Relaxed structures: Sc3InN4

In Sc3InN4, one In atom in 4 was replaced by Al, Hg or Pb. All runs used one cell of 32 atoms, in which the atoms and the lattice relaxed.

Sc3InN4 (P2/c), relaxed in r2SCAN (VASP):
{"group": "P2/c", "cell": {"a": 5.561, "b": 6.438, "c": 5.581, "beta": 109.46}, "sites": [["In", "2e", 0, 0.1291, 0.75], ["N", "4g", 0.2534, 0.3825, 0.0076], ["N", "4g", 0.2602, 0.1292, 0.4981], ["Sc", "2e", 0, 0.3749, 0.25], ["Sc", "2f", 0.5, 0.1254, 0.25], ["Sc", "2f", 0.5, 0.3765, 0.75]]}

Sc3InN4 (P2/c), relaxed in PBEsol (Quantum ESPRESSO):
{"group": "P2/c", "cell": {"a": 5.512, "b": 6.386, "c": 5.536, "beta": 109.45}, "sites": [["In", "2e", 0, 0.13, 0.75], ["N", "4g", 0.2539, 0.3839, 0.0087], ["N", "4g", 0.2618, 0.1298, 0.4978], ["Sc", "2e", 0, 0.375, 0.25], ["Sc", "2f", 0.5, 0.1254, 0.25], ["Sc", "2f", 0.5, 0.3767, 0.75]]}

Al substituting for In in Sc3InN4 (P2/c), 1 in 4, relaxed in r2SCAN (VASP):
32
Lattice="3.6794 0 5.227 0 6.3926 0 -7.3584 0 5.2268" pbc="T T T"
In -0.471 0.81 1.333
Sc -0.473 4.01 1.331
N -2.265 4.021 2.636
N -2.317 0.753 2.681
N 0.465 2.444 2.654
N 0.405 5.564 2.686
Sc -4.111 0.79 3.917
Sc 1.352 0.79 3.923
Sc -1.38 2.393 3.92
Sc -4.11 3.999 3.913
Sc 1.351 3.999 3.928
Al -1.38 5.558 3.92
N -5.913 0.817 5.224
N -0.443 0.753 5.159
N -3.224 2.444 5.187
N 2.27 2.445 5.208
N -0.494 4.021 5.204
N -3.164 5.564 5.154
N 2.242 5.568 5.236
N -5.97 3.96 5.276
In -2.288 0.81 6.507
Sc -5.059 2.408 6.534
Sc 0.46 2.41 6.534
Sc -2.287 4.01 6.509
Sc -5.059 5.589 6.534
Sc 0.46 5.597 6.534
N -4.204 0.817 7.843
N -4.148 3.96 7.791
N -1.322 5.568 7.831
N -1.35 2.445 7.859
Sc -3.219 2.396 9.147
In -3.219 5.568 9.147

Al substituting for In in Sc3InN4 (P2/c), 1 in 4, relaxed in PBEsol (Quantum ESPRESSO):
32
Lattice="3.6487 0 5.1864 0 6.3426 0 -7.2975 0 5.1864" pbc="T T T"
In -0.466 0.809 1.323
Sc -0.467 3.977 1.319
N 0.463 2.433 2.638
N -2.249 3.98 2.609
N -2.305 0.751 2.661
N 0.416 5.517 2.66
Sc -4.079 0.785 3.887
Sc 1.343 0.785 3.892
Sc -1.368 2.377 3.89
Sc -4.079 3.966 3.883
Sc 1.343 3.966 3.896
Al -1.368 5.512 3.89
N -0.432 0.751 5.119
N -3.199 2.433 5.141
N -3.152 5.517 5.119
N -5.854 0.814 5.181
N 2.252 2.434 5.161
N -5.921 3.92 5.241
N -0.487 3.98 5.17
N 2.215 5.521 5.197
In -2.271 0.809 6.457
Sc -5.017 2.39 6.483
Sc 0.456 2.394 6.483
Sc -2.269 3.977 6.461
Sc -5.017 5.546 6.483
Sc 0.456 5.554 6.483
N -4.113 3.92 7.725
N -4.18 0.814 7.785
N -1.34 2.434 7.805
N -1.303 5.521 7.769
Sc -3.193 2.377 9.076
In -3.193 5.518 9.076

Hg substituting for In in Sc3InN4 (P2/c), 1 in 4, relaxed in r2SCAN (VASP):
32
Lattice="3.7077 0 5.2696 0 6.4482 0 -7.4445 0 5.2902" pbc="T T T"
In -0.467 0.838 1.312
Sc -0.468 4.037 1.324
N -2.415 0.88 2.616
N -2.361 3.932 2.563
N 0.585 5.618 2.579
N 0.458 2.467 2.679
Sc 1.384 0.806 3.95
Sc -4.187 0.806 3.97
Sc -1.401 2.407 3.96
Sc -4.187 4.021 3.964
Sc 1.384 4.021 3.956
Hg -1.401 5.591 3.96
N -3.26 2.467 5.24
N 2.317 2.468 5.223
N -5.992 0.839 5.274
N -0.388 0.88 5.304
N -6.048 3.978 5.324
N -3.388 5.618 5.34
N 2.246 5.616 5.287
N -0.441 3.932 5.357
In -2.336 0.838 6.608
Sc -5.124 2.428 6.605
Sc 0.453 2.424 6.595
Sc -2.335 4.037 6.596
Sc -5.124 5.639 6.605
Sc 0.453 5.641 6.595
N -4.255 0.839 7.937
N -4.2 3.978 7.887
N -1.341 5.616 7.902
N -1.411 2.468 7.966
Sc -3.27 2.423 9.24
In -3.27 5.617 9.24

Hg substituting for In in Sc3InN4 (P2/c), 1 in 4, relaxed in PBEsol (Quantum ESPRESSO):
32
Lattice="3.6738 0 5.2259 0 6.3948 0 -7.3761 0 5.246" pbc="T T T"
In -0.463 0.838 1.3
Sc -0.465 4.004 1.314
N -2.338 3.893 2.537
N -2.4 0.874 2.597
N 0.585 5.568 2.559
N 0.454 2.455 2.663
Sc -4.147 0.799 3.937
Sc 1.37 0.799 3.917
Sc -1.388 2.387 3.927
Sc -4.147 3.987 3.93
Sc 1.37 3.987 3.924
Hg -1.388 5.537 3.927
N -5.928 0.835 5.229
N -3.231 2.455 5.191
N 2.294 2.456 5.174
N 2.217 5.566 5.244
N -0.376 0.874 5.257
N -5.991 3.937 5.285
N -0.438 3.893 5.317
N -3.362 5.568 5.295
Sc -5.076 2.41 6.55
Sc 0.449 2.404 6.54
Sc -2.312 4.004 6.54
Sc -5.076 5.592 6.55
Sc 0.449 5.594 6.54
In -2.313 0.838 6.553
N -4.162 3.937 7.815
N -1.32 5.566 7.836
N -4.225 0.835 7.871
N -1.396 2.456 7.905
Sc -3.239 2.404 9.163
In -3.239 5.565 9.163

Pb substituting for In in Sc3InN4 (P2/c), 1 in 4, relaxed in r2SCAN (VASP):
32
Lattice="3.73 0 5.2856 0 6.4781 0 -7.469 0 5.2919" pbc="T T T"
In -0.459 0.844 1.312
Sc -0.458 4.036 1.305
N -2.438 0.891 2.624
N -2.362 3.958 2.572
N 0.598 5.637 2.602
N 0.472 2.476 2.683
Sc -4.226 0.823 3.964
Sc 1.421 0.823 3.969
Sc -1.402 2.43 3.967
Sc -4.226 4.03 3.974
Sc 1.422 4.03 3.959
Pb -1.402 5.642 3.967
N 2.346 2.481 5.237
N -6.014 0.842 5.279
N -0.366 0.891 5.309
N -3.276 2.476 5.251
N -6.067 3.992 5.325
N -3.402 5.637 5.331
N 2.274 5.642 5.305
N -0.443 3.958 5.362
In -2.345 0.844 6.621
Sc -5.137 2.436 6.613
Sc 0.463 2.438 6.609
Sc -2.347 4.036 6.628
Sc -5.137 5.667 6.613
Sc 0.463 5.663 6.609
N -4.259 0.842 7.946
N -4.206 3.992 7.9
N -1.348 5.642 7.913
N -1.42 2.481 7.982
Sc -3.272 2.428 9.255
In -3.272 5.643 9.255

Pb substituting for In in Sc3InN4 (P2/c), 1 in 4, relaxed in PBEsol (Quantum ESPRESSO):
32
Lattice="3.6977 0 5.2404 0 6.4242 0 -7.3993 0 5.2431" pbc="T T T"
In -0.453 0.843 1.301
Sc -0.452 4.002 1.293
N -2.339 3.923 2.549
N -2.423 0.88 2.608
N 0.596 5.588 2.589
N 0.469 2.463 2.665
Sc -4.189 0.817 3.927
Sc 1.413 0.817 3.935
Sc -1.388 2.41 3.931
Sc -4.188 3.995 3.937
Sc 1.412 3.995 3.925
Pb -1.388 5.592 3.931
N -5.949 0.837 5.23
N -3.245 2.463 5.198
N 2.323 2.467 5.191
N -0.353 0.88 5.254
N -0.437 3.923 5.313
N -6.009 3.952 5.283
N -3.372 5.588 5.273
N 2.249 5.591 5.264
In -2.323 0.843 6.562
Sc -5.088 2.418 6.553
Sc 0.461 2.418 6.551
Sc -2.324 4.002 6.569
Sc -5.088 5.62 6.553
Sc 0.461 5.615 6.551
N -4.167 3.952 7.822
N -1.328 5.591 7.839
N -4.226 0.837 7.875
N -1.402 2.467 7.912
Sc -3.239 2.408 9.173
In -3.239 5.589 9.173
